Relaxed structures: TiSnS3Se

In TiSnS3Se, one Sn atom in 4 was replaced by V or Ga. All runs used one cell of 24 atoms, in which the atoms and the lattice relaxed.

V substituting for Sn in TiSnS3Se (P3m1), 1 in 4, spin-polarized, relaxed in PBE+D3(BJ) (GPAW):
{"group": "P3m1", "cell": {"a": 7.04, "c": 11.505}, "sites": [["S", "1a", 0, 0, 0.7499], ["S", "1b", "1/3", "2/3", 0.2518], ["S", "1c", "2/3", "1/3", 0.9859], ["S", "3d", 0.1529, 0.3057, 0.9957], ["S", "3d", 0.3205, 0.1602, 0.2473], ["S", "3d", 0.5, 0.0001, 0.7514], ["Se", "1c", "2/3", "1/3", 0.498], ["Se", "3d", 0.1666, 0.3333, 0.4983], ["Sn", "3d", 0.0042, 0.5021, 0.1149], ["Ti", "1b", "1/3", "2/3", 0.6377], ["Ti", "3d", 0.3336, 0.1668, 0.6379], ["V", "1a", 0, 0, 0.1399]]}

Ga substituting for Sn in TiSnS3Se (P3m1), 1 in 4, relaxed in PBE+D3(BJ) (GPAW):
{"group": "P3m1", "cell": {"a": 7.075, "c": 11.289}, "sites": [["Ga", "1a", 0, 0, 0.1205], ["S", "1a", 0, 0, 0.7526], ["S", "1b", "1/3", "2/3", 0.2556], ["S", "1c", "2/3", "1/3", 0.9852], ["S", "3d", 0.0007, 0.5004, 0.7527], ["S", "3d", 0.1623, 0.3246, 0.9907], ["S", "3d", 0.3247, 0.1623, 0.2499], ["Se", "1c", "2/3", "1/3", 0.4974], ["Se", "3d", 0.1663, 0.3327, 0.4977], ["Sn", "3d", 0, 0.5, 0.1204], ["Ti", "1b", "1/3", "2/3", 0.6383], ["Ti", "3d", 0.3337, 0.1669, 0.6388]]}
